Relaxed structures: Cu

Biaxial strain was applied to pure Cu in the (110) plane. Positive strain is tensile. The atoms and the rest of the lattice relaxed, so that the only stress is the imposed one.

Cu (Fm-3m), -3% biaxial strain in the (110) plane, relaxed in PBE (VASP):
{"group": "Immm", "cell": {"a": 2.491, "b": 2.659, "c": 3.523}, "sites": [["Cu", "2a", 0, 0, 0]]}

Cu (Fm-3m), -1.5% biaxial strain in the (110) plane, relaxed in PBE (VASP):
{"group": "Immm", "cell": {"a": 2.53, "b": 2.612, "c": 3.577}, "sites": [["Cu", "2a", 0, 0, 0]]}

Cu (Fm-3m), +1.5% biaxial strain in the (110) plane, relaxed in PBE (VASP) (doubtful):
{"group": "Immm", "cell": {"a": 2.538, "b": 2.607, "c": 3.686}, "sites": [["Cu", "2a", 0, 0, 0]]}

Cu (Fm-3m), +3% biaxial strain in the (110) plane, relaxed in PBE (VASP) (doubtful):
{"group": "Immm", "cell": {"a": 2.515, "b": 2.645, "c": 3.741}, "sites": [["Cu", "2a", 0, 0, 0]]}

Cu (Fm-3m), +3% biaxial strain in the (110) plane, other dimensions held, relaxed in PBE (VASP):
{"group": "Immm", "cell": {"a": 2.568, "b": 2.645, "c": 3.741}, "sites": [["Cu", "2a", 0, 0, 0]]}
